Relaxed structures: Mg6Rh2Pd

In Mg6Rh2Pd, one Mg atom in 24 (next to 3 Mg, 1 Pd and 3 Rh) was replaced by Zn, Ag or Sn. All runs used one cell of 36 atoms, in which the atoms and the lattice relaxed.

Mg6Rh2Pd (P-3m1), relaxed in PBEsol:
{"group": "P-3m1", "cell": {"a": 4.517, "c": 8.444}, "sites": [["Mg", "2c", 0, 0, 0.3001], ["Mg", "2d", "1/3", "2/3", 0.0932], ["Mg", "2d", "1/3", "2/3", 0.4361], ["Pd", "1a", 0, 0, 0], ["Rh", "2d", "1/3", "2/3", 0.7615]]}

Mg6Rh2Pd (P-3m1), relaxed in r2SCAN+D3(BJ):
{"group": "P-3m1", "cell": {"a": 4.496, "c": 8.389}, "sites": [["Mg", "2c", 0, 0, 0.3018], ["Mg", "2d", "1/3", "2/3", 0.0942], ["Mg", "2d", "1/3", "2/3", 0.4366], ["Pd", "1a", 0, 0, 0], ["Rh", "2d", "1/3", "2/3", 0.7619]]}

Mg6Rh2Pd (P-3m1), relaxed in HSE06:
{"group": "P-3m1", "cell": {"a": 4.529, "c": 8.485}, "sites": [["Mg", "2c", 0, 0, 0.2984], ["Mg", "2d", "1/3", "2/3", 0.0933], ["Mg", "2d", "1/3", "2/3", 0.4367], ["Pd", "1a", 0, 0, 0], ["Rh", "2d", "1/3", "2/3", 0.761]]}

Zn substituting for Mg (next to 3 Mg, 1 Pd and 3 Rh) in Mg6Rh2Pd (P-3m1), 1 in 24, relaxed in r2SCAN:
{"group": "P3m1", "cell": {"a": 9.025, "c": 8.459}, "sites": [["Mg", "1a", 0, 0, 0.6979], ["Mg", "1b", "1/3", "2/3", 0.0946], ["Mg", "1b", "1/3", "2/3", 0.4344], ["Mg", "1c", "2/3", "1/3", 0.5511], ["Mg", "1c", "2/3", "1/3", 0.9009], ["Mg", "3d", 0.1668, 0.3336, 0.9081], ["Mg", "3d", 0.1689, 0.3378, 0.5681], ["Mg", "3d", 0.3172, 0.1586, 0.4339], ["Mg", "3d", 0.3331, 0.1665, 0.0937], ["Mg", "3d", 0.5009, 0.0019, 0.302], ["Mg", "3d", 0.5014, 0.0029, 0.7004], ["Pd", "1a", 0, 0, 0.0016], ["Pd", "3d", 0.5002, 0.0004, 0.0009], ["Rh", "1b", "1/3", "2/3", 0.7604], ["Rh", "1c", "2/3", "1/3", 0.2305], ["Rh", "3d", 0.1634, 0.3269, 0.2418], ["Rh", "3d", 0.3316, 0.1658, 0.7616], ["Zn", "1a", 0, 0, 0.2973]]}

Zn substituting for Mg (next to 3 Mg, 1 Pd and 3 Rh) in Mg6Rh2Pd (P-3m1), 1 in 24, relaxed in PBEsol:
{"group": "P3m1", "cell": {"a": 8.998, "c": 8.437}, "sites": [["Mg", "1a", 0, 0, 0.6974], ["Mg", "1b", "1/3", "2/3", 0.0943], ["Mg", "1b", "1/3", "2/3", 0.4342], ["Mg", "1c", "2/3", "1/3", 0.5509], ["Mg", "1c", "2/3", "1/3", 0.9009], ["Mg", "3d", 0.1668, 0.3337, 0.9085], ["Mg", "3d", 0.1689, 0.3378, 0.5685], ["Mg", "3d", 0.3166, 0.1583, 0.4336], ["Mg", "3d", 0.3329, 0.1665, 0.0935], ["Mg", "3d", 0.501, 0.002, 0.3021], ["Mg", "3d", 0.5015, 0.003, 0.7004], ["Pd", "1a", 0, 0, 0.0014], ["Pd", "3d", 0.5003, 0.0006, 0.001], ["Rh", "1b", "1/3", "2/3", 0.7606], ["Rh", "1c", "2/3", "1/3", 0.2298], ["Rh", "3d", 0.1634, 0.3267, 0.2417], ["Rh", "3d", 0.3315, 0.1658, 0.7618], ["Zn", "1a", 0, 0, 0.2968]]}

Zn substituting for Mg (next to 3 Mg, 1 Pd and 3 Rh) in Mg6Rh2Pd (P-3m1), 1 in 24, relaxed in r2SCAN+D3(BJ):
{"group": "P3m1", "cell": {"a": 8.957, "c": 8.379}, "sites": [["Mg", "1a", 0, 0, 0.6964], ["Mg", "1b", "1/3", "2/3", 0.0953], ["Mg", "1b", "1/3", "2/3", 0.4348], ["Mg", "1c", "2/3", "1/3", 0.5523], ["Mg", "1c", "2/3", "1/3", 0.9008], ["Mg", "3d", 0.1667, 0.3335, 0.9072], ["Mg", "3d", 0.1686, 0.3371, 0.5674], ["Mg", "3d", 0.3186, 0.1593, 0.4341], ["Mg", "3d", 0.333, 0.1665, 0.0943], ["Mg", "3d", 0.5008, 0.0016, 0.3034], ["Mg", "3d", 0.5013, 0.0025, 0.6986], ["Pd", "1a", 0, 0, 0.0021], ["Pd", "3d", 0.5001, 0.0003, 0.0008], ["Rh", "1b", "1/3", "2/3", 0.7612], ["Rh", "1c", "2/3", "1/3", 0.231], ["Rh", "3d", 0.1636, 0.3272, 0.2408], ["Rh", "3d", 0.3319, 0.166, 0.7621], ["Zn", "1a", 0, 0, 0.3005]]}

Zn substituting for Mg (next to 3 Mg, 1 Pd and 3 Rh) in Mg6Rh2Pd (P-3m1), 1 in 24, relaxed in HSE06:
{"group": "P3m1", "cell": {"a": 9.025, "c": 8.479}, "sites": [["Mg", "1a", 0, 0, 0.6998], ["Mg", "1b", "1/3", "2/3", 0.0943], ["Mg", "1b", "1/3", "2/3", 0.4347], ["Mg", "1c", "2/3", "1/3", 0.5522], ["Mg", "1c", "2/3", "1/3", 0.9022], ["Mg", "3d", 0.1668, 0.3335, 0.908], ["Mg", "3d", 0.1686, 0.3372, 0.5672], ["Mg", "3d", 0.3191, 0.1595, 0.4344], ["Mg", "3d", 0.3328, 0.1664, 0.0937], ["Mg", "3d", 0.5008, 0.0016, 0.3], ["Mg", "3d", 0.5013, 0.0026, 0.7019], ["Pd", "1a", 0, 0, 0.0012], ["Pd", "3d", 0.5001, 0.0003, 0.0008], ["Rh", "1b", "1/3", "2/3", 0.7601], ["Rh", "1c", "2/3", "1/3", 0.2319], ["Rh", "3d", 0.1641, 0.3281, 0.2416], ["Rh", "3d", 0.3319, 0.1659, 0.7614], ["Zn", "1a", 0, 0, 0.2967]]}

Ag substituting for Mg (next to 3 Mg, 1 Pd and 3 Rh) in Mg6Rh2Pd (P-3m1), 1 in 24, relaxed in r2SCAN:
{"group": "P3m1", "cell": {"a": 9.058, "c": 8.421}, "sites": [["Ag", "1a", 0, 0, 0.3377], ["Mg", "1a", 0, 0, 0.7025], ["Mg", "1b", "1/3", "2/3", 0.0932], ["Mg", "1b", "1/3", "2/3", 0.4332], ["Mg", "1c", "2/3", "1/3", 0.5587], ["Mg", "1c", "2/3", "1/3", 0.9045], ["Mg", "3d", 0.0001, 0.5, 0.6972], ["Mg", "3d", 0.0001, 0.5001, 0.2997], ["Mg", "3d", 0.1663, 0.3327, 0.9057], ["Mg", "3d", 0.1664, 0.3329, 0.5623], ["Mg", "3d", 0.3279, 0.1639, 0.4342], ["Mg", "3d", 0.3316, 0.1658, 0.0938], ["Pd", "1a", 0, 0, 0.0092], ["Pd", "3d", 0.5002, 0.0004, 0.9984], ["Rh", "1b", "1/3", "2/3", 0.7601], ["Rh", "1c", "2/3", "1/3", 0.2356], ["Rh", "3d", 0.1687, 0.3373, 0.2361], ["Rh", "3d", 0.3346, 0.1673, 0.7611]]}

Ag substituting for Mg (next to 3 Mg, 1 Pd and 3 Rh) in Mg6Rh2Pd (P-3m1), 1 in 24, relaxed in PBEsol:
{"group": "P3m1", "cell": {"a": 9.028, "c": 8.399}, "sites": [["Ag", "1a", 0, 0, 0.337], ["Mg", "1a", 0, 0, 0.7028], ["Mg", "1b", "1/3", "2/3", 0.093], ["Mg", "1b", "1/3", "2/3", 0.4334], ["Mg", "1c", "2/3", "1/3", 0.559], ["Mg", "1c", "2/3", "1/3", 0.9048], ["Mg", "3d", 0.0002, 0.5001, 0.2997], ["Mg", "3d", 0.0002, 0.5001, 0.697], ["Mg", "3d", 0.1661, 0.3322, 0.5625], ["Mg", "3d", 0.1663, 0.3325, 0.9059], ["Mg", "3d", 0.3277, 0.1639, 0.4336], ["Mg", "3d", 0.3315, 0.1657, 0.0937], ["Pd", "1a", 0, 0, 0.0102], ["Pd", "3d", 0.5002, 0.0004, 0.9984], ["Rh", "1b", "1/3", "2/3", 0.7605], ["Rh", "1c", "2/3", "1/3", 0.2354], ["Rh", "3d", 0.1682, 0.3363, 0.2359], ["Rh", "3d", 0.3348, 0.1674, 0.7613]]}

Ag substituting for Mg (next to 3 Mg, 1 Pd and 3 Rh) in Mg6Rh2Pd (P-3m1), 1 in 24, relaxed in r2SCAN+D3(BJ):
{"group": "P3m1", "cell": {"a": 8.988, "c": 8.346}, "sites": [["Ag", "1a", 0, 0, 0.3403], ["Mg", "1a", 0, 0, 0.7014], ["Mg", "1b", "1/3", "2/3", 0.0937], ["Mg", "1b", "1/3", "2/3", 0.4337], ["Mg", "1c", "2/3", "1/3", 0.5595], ["Mg", "1c", "2/3", "1/3", 0.9043], ["Mg", "3d", 0.0003, 0.5002, 0.6954], ["Mg", "3d", 0.0003, 0.5002, 0.301], ["Mg", "3d", 0.1662, 0.3324, 0.5619], ["Mg", "3d", 0.1663, 0.3326, 0.9049], ["Mg", "3d", 0.3289, 0.1645, 0.4343], ["Mg", "3d", 0.3316, 0.1658, 0.0944], ["Pd", "1a", 0, 0, 0.0096], ["Pd", "3d", 0.5002, 0.0003, 0.9982], ["Rh", "1b", "1/3", "2/3", 0.7608], ["Rh", "1c", "2/3", "1/3", 0.2356], ["Rh", "3d", 0.1685, 0.3371, 0.2353], ["Rh", "3d", 0.3348, 0.1674, 0.7616]]}

Ag substituting for Mg (next to 3 Mg, 1 Pd and 3 Rh) in Mg6Rh2Pd (P-3m1), 1 in 24, relaxed in HSE06:
{"group": "P3m1", "cell": {"a": 9.057, "c": 8.446}, "sites": [["Ag", "1a", 0, 0, 0.3339], ["Mg", "1a", 0, 0, 0.7018], ["Mg", "1b", "1/3", "2/3", 0.0923], ["Mg", "1b", "1/3", "2/3", 0.4314], ["Mg", "1c", "2/3", "1/3", 0.5584], ["Mg", "1c", "2/3", "1/3", 0.9054], ["Mg", "3d", 0.1665, 0.333, 0.9059], ["Mg", "3d", 0.1673, 0.3346, 0.562], ["Mg", "3d", 0.3274, 0.1637, 0.4352], ["Mg", "3d", 0.3301, 0.165, 0.0944], ["Mg", "3d", 0.5003, 0.0005, 0.6994], ["Mg", "3d", 0.5003, 0.0006, 0.2986], ["Pd", "1a", 0, 0, 0.0058], ["Pd", "3d", 0.5004, 0.0007, 0.9989], ["Rh", "1b", "1/3", "2/3", 0.7587], ["Rh", "1c", "2/3", "1/3", 0.2361], ["Rh", "3d", 0.1701, 0.3401, 0.2365], ["Rh", "3d", 0.3342, 0.1671, 0.7612]]}

Sn substituting for Mg (next to 3 Mg, 1 Pd and 3 Rh) in Mg6Rh2Pd (P-3m1), 1 in 24, relaxed in r2SCAN:
{"group": "P3m1", "cell": {"a": 9.068, "c": 8.489}, "sites": [["Mg", "1a", 0, 0, 0.698], ["Mg", "1b", "1/3", "2/3", 0.09], ["Mg", "1b", "1/3", "2/3", 0.4339], ["Mg", "1c", "2/3", "1/3", 0.5695], ["Mg", "1c", "2/3", "1/3", 0.9092], ["Mg", "3d", 0.0011, 0.5005, 0.6993], ["Mg", "3d", 0.0016, 0.5008, 0.2983], ["Mg", "3d", 0.1662, 0.3324, 0.562], ["Mg", "3d", 0.1664, 0.3327, 0.9046], ["Mg", "3d", 0.3352, 0.1676, 0.0927], ["Mg", "3d", 0.339, 0.1695, 0.44], ["Pd", "1a", 0, 0, 0.0023], ["Pd", "3d", 0.0005, 0.5003, 0.9992], ["Rh", "1b", "1/3", "2/3", 0.7573], ["Rh", "1c", "2/3", "1/3", 0.2432], ["Rh", "3d", 0.1658, 0.3315, 0.2351], ["Rh", "3d", 0.3358, 0.1679, 0.7626], ["Sn", "1a", 0, 0, 0.3153]]}

Sn substituting for Mg (next to 3 Mg, 1 Pd and 3 Rh) in Mg6Rh2Pd (P-3m1), 1 in 24, relaxed in PBEsol:
{"group": "P3m1", "cell": {"a": 9.04, "c": 8.469}, "sites": [["Mg", "1a", 0, 0, 0.6982], ["Mg", "1b", "1/3", "2/3", 0.09], ["Mg", "1b", "1/3", "2/3", 0.4342], ["Mg", "1c", "2/3", "1/3", 0.5705], ["Mg", "1c", "2/3", "1/3", 0.9098], ["Mg", "3d", 0.0012, 0.5006, 0.6992], ["Mg", "3d", 0.0017, 0.5009, 0.2981], ["Mg", "3d", 0.166, 0.3321, 0.5624], ["Mg", "3d", 0.1663, 0.3326, 0.9049], ["Mg", "3d", 0.3353, 0.1676, 0.0923], ["Mg", "3d", 0.3395, 0.1697, 0.4395], ["Pd", "1a", 0, 0, 0.0027], ["Pd", "3d", 0.0006, 0.5003, 0.999], ["Rh", "1b", "1/3", "2/3", 0.7578], ["Rh", "1c", "2/3", "1/3", 0.2434], ["Rh", "3d", 0.1657, 0.3313, 0.2349], ["Rh", "3d", 0.3358, 0.1679, 0.7625], ["Sn", "1a", 0, 0, 0.3149]]}

Sn substituting for Mg (next to 3 Mg, 1 Pd and 3 Rh) in Mg6Rh2Pd (P-3m1), 1 in 24, relaxed in r2SCAN+D3(BJ):
{"group": "P3m1", "cell": {"a": 9.0, "c": 8.411}, "sites": [["Mg", "1a", 0, 0, 0.6968], ["Mg", "1b", "1/3", "2/3", 0.0905], ["Mg", "1b", "1/3", "2/3", 0.4341], ["Mg", "1c", "2/3", "1/3", 0.5701], ["Mg", "1c", "2/3", "1/3", 0.9091], ["Mg", "3d", 0.0013, 0.5006, 0.6976], ["Mg", "3d", 0.0018, 0.5009, 0.2998], ["Mg", "3d", 0.1661, 0.3321, 0.5615], ["Mg", "3d", 0.1663, 0.3327, 0.9037], ["Mg", "3d", 0.3351, 0.1675, 0.0934], ["Mg", "3d", 0.3397, 0.1699, 0.4401], ["Pd", "1a", 0, 0, 0.0023], ["Pd", "3d", 0.0006, 0.5003, 0.9991], ["Rh", "1b", "1/3", "2/3", 0.758], ["Rh", "1c", "2/3", "1/3", 0.243], ["Rh", "3d", 0.166, 0.3321, 0.2342], ["Rh", "3d", 0.3359, 0.168, 0.7633], ["Sn", "1a", 0, 0, 0.3177]]}

Sn substituting for Mg (next to 3 Mg, 1 Pd and 3 Rh) in Mg6Rh2Pd (P-3m1), 1 in 24, relaxed in HSE06:
{"group": "P3m1", "cell": {"a": 9.061, "c": 8.514}, "sites": [["Mg", "1a", 0, 0, 0.6986], ["Mg", "1b", "1/3", "2/3", 0.0897], ["Mg", "1b", "1/3", "2/3", 0.4333], ["Mg", "1c", "2/3", "1/3", 0.5696], ["Mg", "1c", "2/3", "1/3", 0.9098], ["Mg", "3d", 0.0012, 0.5006, 0.701], ["Mg", "3d", 0.0016, 0.5008, 0.2963], ["Mg", "3d", 0.1661, 0.3322, 0.5617], ["Mg", "3d", 0.1662, 0.3324, 0.905], ["Mg", "3d", 0.3345, 0.1672, 0.0927], ["Mg", "3d", 0.3388, 0.1694, 0.4407], ["Pd", "1a", 0, 0, 0.0024], ["Pd", "3d", 0.0006, 0.5003, 0.9991], ["Rh", "1b", "1/3", "2/3", 0.7558], ["Rh", "1c", "2/3", "1/3", 0.2438], ["Rh", "3d", 0.1657, 0.3314, 0.2355], ["Rh", "3d", 0.3362, 0.1681, 0.7622], ["Sn", "1a", 0, 0, 0.3143]]}
